Relaxed structures: CuWO4

Films of CuWO4 with (110) faces were cut to different thicknesses. Each has the bulk's composition, and bare surfaces. The in-plane lattice was held at the bulk's, and all atoms relaxed.

CuWO4 (P-1), spin-polarized, not the ground state, relaxed in HSE06:
{"group": "P-1", "cell": {"a": 4.797, "b": 4.876, "c": 5.944, "alpha": 87.49, "beta": 80.42, "gamma": 86.18}, "sites": [["Cu", "2i", 0.0076, 0.2469, 0.3448], ["O", "2i", 0.2332, 0.8996, 0.3782], ["O", "2i", 0.2542, 0.4322, 0.658], ["O", "2i", 0.2886, 0.9537, 0.9147], ["O", "2i", 0.2894, 0.4301, 0.1224], ["W", "2i", 0.4767, 0.2572, 0.8308]]}

The (110) surface of CuWO4 (P-1), 3.4 Å film, spin-polarized, not the ground state, relaxed in HSE06:
12
Lattice="6.6077 -0.0887 0 -0.4471 5.9315 0 0 0 15.4873" pbc="T T F"
O 1.15 1.002 5.706
O 5.428 1.97 7.096
O 0.826 3.569 7.073
W 0.538 1.344 7.242
Cu 5.62 3.835 7.587
O 2.79 5.647 7.579
Cu 3.724 1.529 7.901
O 6.107 5.648 7.908
W 2.198 4.108 8.245
O 1.91 1.883 8.415
O 3.915 3.394 8.392
O 1.585 4.451 9.781

The (110) surface of CuWO4 (P-1), 3.4 Å film, spin-polarized, not the ground state, relaxed in PBEsol:
12
Lattice="6.5754 0 0 -0.3668 5.8637 0 0 0 15.4873" pbc="T T F"
O 1.188 0.942 5.725
O 5.409 2.039 7.032
O 0.856 3.538 7.039
W 0.562 1.328 7.261
O 2.864 5.633 7.535
Cu 5.638 3.868 7.61
Cu 3.732 1.564 7.878
O 6.14 5.662 7.953
W 2.233 4.103 8.226
O 1.938 1.893 8.448
O 3.962 3.392 8.456
O 1.607 4.489 9.762

The (110) surface of CuWO4 (P-1), 3.4 Å film, spin-polarized, not the ground state, relaxed in r2SCAN:
12
Lattice="6.6067 -0.0245 0 -0.3904 5.8587 0 0 0 15.4873" pbc="T T F"
O 1.172 0.924 5.729
O 5.433 2.016 7.037
O 0.846 3.541 7.06
W 0.551 1.326 7.256
O 2.867 5.603 7.517
Cu 5.644 3.85 7.609
Cu 3.75 1.541 7.878
O 6.137 5.646 7.97
W 2.237 4.089 8.231
O 1.942 1.874 8.427
O 3.961 3.375 8.45
O 1.616 4.491 9.758

The (110) surface of CuWO4 (P-1), 6.9 Å film, spin-polarized, not the ground state, relaxed in HSE06:
24
Lattice="6.6077 -0.0887 0 -0.4471 5.9315 0 0 0 18.9284" pbc="T T F"
O 0.861 3.953 6.273
O 3.74 3.737 6.793
Cu 5.658 3.893 6.82
O 1.043 0.388 6.987
O 3.541 0.476 6.98
W 2.285 4.801 7.09
O 5.744 1.852 8.181
Cu 3.764 1.757 8.412
O 5.687 4.852 8.512
W 0.436 0.815 8.56
O 1.887 4.665 8.767
O 1.88 1.828 9.07
O 4.039 3.145 9.858
O 4.032 0.308 10.162
O 0.231 0.121 10.417
W 5.483 4.158 10.368
Cu 2.155 3.216 10.516
O 0.175 3.121 10.747
W 3.634 0.173 11.838
O 2.378 4.497 11.948
O 4.876 4.585 11.941
Cu 0.26 1.081 12.109
O 2.179 1.236 12.135
O 5.058 1.02 12.656

The (110) surface of CuWO4 (P-1), 6.9 Å film, spin-polarized, not the ground state, relaxed in PBEsol:
24
Lattice="6.5754 0 0 -0.3668 5.8637 0 0 0 18.9284" pbc="T T F"
O 0.925 3.818 6.37
O 3.78 3.621 6.92
Cu 5.696 3.81 6.894
O 1.103 0.353 6.957
O 3.586 0.459 7.032
W 2.332 4.733 7.169
O 5.747 1.912 8.166
Cu 3.786 1.791 8.406
O 5.717 4.874 8.511
W 0.484 0.78 8.556
O 1.893 4.682 8.865
O 1.912 1.85 9.056
O 4.044 3.15 9.873
O 4.064 0.317 10.063
O 0.24 0.126 10.417
W 5.473 4.219 10.372
Cu 2.17 3.209 10.523
O 0.21 3.088 10.762
W 3.625 0.267 11.759
O 2.371 4.541 11.896
Cu 0.26 1.189 12.034
O 2.176 1.378 12.008
O 4.854 4.647 11.971
O 5.032 1.182 12.559

The (110) surface of CuWO4 (P-1), 6.9 Å film, spin-polarized, not the ground state, relaxed in r2SCAN:
24
Lattice="6.6067 -0.0245 0 -0.3904 5.8587 0 0 0 18.9284" pbc="T T F"
O 0.909 3.834 6.339
O 3.785 3.649 6.87
Cu 5.707 3.823 6.868
O 1.074 0.373 6.962
O 3.575 0.477 7.003
W 2.33 4.737 7.134
O 5.766 1.904 8.169
Cu 3.791 1.778 8.404
O 5.725 4.848 8.51
W 0.469 0.799 8.554
O 1.9 4.665 8.82
O 1.908 1.838 9.059
O 4.059 3.134 9.869
O 4.066 0.307 10.109
O 0.241 0.124 10.419
W 5.497 4.173 10.375
Cu 2.175 3.194 10.524
O 0.201 3.068 10.76
W 3.637 0.235 11.795
O 2.391 4.495 11.926
O 4.892 4.599 11.966
Cu 0.259 1.15 12.061
O 2.181 1.323 12.059
O 5.057 1.138 12.589

The (110) surface of CuWO4 (P-1), 10.3 Å film, spin-polarized, not the ground state, relaxed in HSE06:
36
Lattice="6.6077 -0.0887 0 -0.4471 5.9315 0 0 0 22.3694" pbc="T T F"
O 0.825 4.008 6.24
O 3.703 3.809 6.748
Cu 5.621 3.964 6.788
O 1.007 0.442 6.927
O 3.51 0.551 6.901
W 2.249 4.879 7.031
O 5.694 1.886 8.125
Cu 3.738 1.824 8.34
W 0.398 0.863 8.506
O 5.631 4.945 8.464
O 1.867 4.772 8.713
O 1.877 1.872 8.97
O 3.999 3.168 9.831
Cu 2.072 3.297 10.337
O 3.764 5.871 10.302
O 0.21 0.238 10.39
W 5.338 4.319 10.359
O 0.119 3.338 10.519
O 2.375 1.245 11.851
W 3.764 0.175 12.011
Cu 0.422 1.285 12.032
O 2.284 4.345 11.979
O 4.89 4.554 12.068
O 5.102 1.326 12.538
O 0.617 2.711 13.399
O 0.18 5.742 13.656
W 2.096 3.72 13.864
O 3.024 5.481 13.905
Cu 5.364 2.67 14.029
O 3.408 2.608 14.245
W -0.202 5.636 15.339
O 1.487 4.141 15.442
O 5.592 3.943 15.468
Cu 3.48 0.53 15.581
O 5.399 0.685 15.621
O 1.669 0.575 16.13

The (110) surface of CuWO4 (P-1), 10.3 Å film, spin-polarized, not the ground state, relaxed in PBEsol:
36
Lattice="6.5754 0 0 -0.3668 5.8637 0 0 0 22.3694" pbc="T T F"
O 0.917 3.849 6.352
O 1.074 0.377 6.926
O 3.784 3.707 6.862
Cu 5.692 3.87 6.873
O 3.566 0.527 6.973
W 2.327 4.794 7.122
O 5.722 1.917 8.146
Cu 3.792 1.808 8.372
W 0.47 0.798 8.537
O 5.697 4.922 8.493
O 1.911 4.755 8.827
O 1.942 1.852 8.973
O 4.033 3.136 9.866
O 3.846 5.86 10.266
O 0.24 0.2 10.424
Cu 2.118 3.25 10.359
W 5.367 4.316 10.375
O 0.194 3.226 10.566
O 2.349 1.342 11.803
O 2.302 4.368 11.945
W 3.751 0.252 11.995
Cu 0.425 1.318 12.011
O 4.906 4.571 12.103
O 5.086 1.432 12.503
O 0.601 2.716 13.396
O 0.265 5.676 13.543
W 2.073 3.769 13.832
O 3.055 5.509 13.877
Cu 5.326 2.76 13.998
O 3.397 2.651 14.224
W -0.151 5.637 15.248
O 5.552 4.041 15.396
O 1.469 4.191 15.443
Cu 3.426 0.698 15.496
O 5.334 0.861 15.507
O 1.625 0.719 16.017

The (110) surface of CuWO4 (P-1), 10.3 Å film, spin-polarized, not the ground state, relaxed in r2SCAN:
36
Lattice="6.6067 -0.0245 0 -0.3904 5.8587 0 0 0 22.3694" pbc="T T F"
O 0.898 3.844 6.33
O 3.773 3.683 6.847
O 1.054 0.383 6.923
O 3.565 0.507 6.943
Cu 5.695 3.848 6.859
W 2.318 4.771 7.097
O 5.737 1.902 8.128
Cu 3.792 1.786 8.364
W 0.452 0.811 8.52
O 5.695 4.899 8.484
O 1.903 4.735 8.791
O 1.93 1.844 8.969
O 4.045 3.12 9.862
O 4.222 -0.012 10.276
O 0.233 0.208 10.414
Cu 2.119 3.236 10.362
W 5.385 4.285 10.376
O 0.175 3.227 10.554
O 2.363 1.327 11.815
W 3.76 0.244 11.993
Cu 0.419 1.318 12.008
O 2.305 4.345 11.956
O 4.923 4.541 12.093
O 5.1 1.409 12.507
O 0.608 2.71 13.401
O 0.245 5.677 13.578
W 2.086 3.742 13.849
O 3.059 5.488 13.886
Cu 5.353 2.743 14.005
O 3.408 2.627 14.241
W -0.171 5.641 15.272
O 5.58 4.022 15.426
O 1.484 4.17 15.446
Cu 3.449 0.681 15.51
O 5.371 0.846 15.522
O 1.64 0.71 16.039
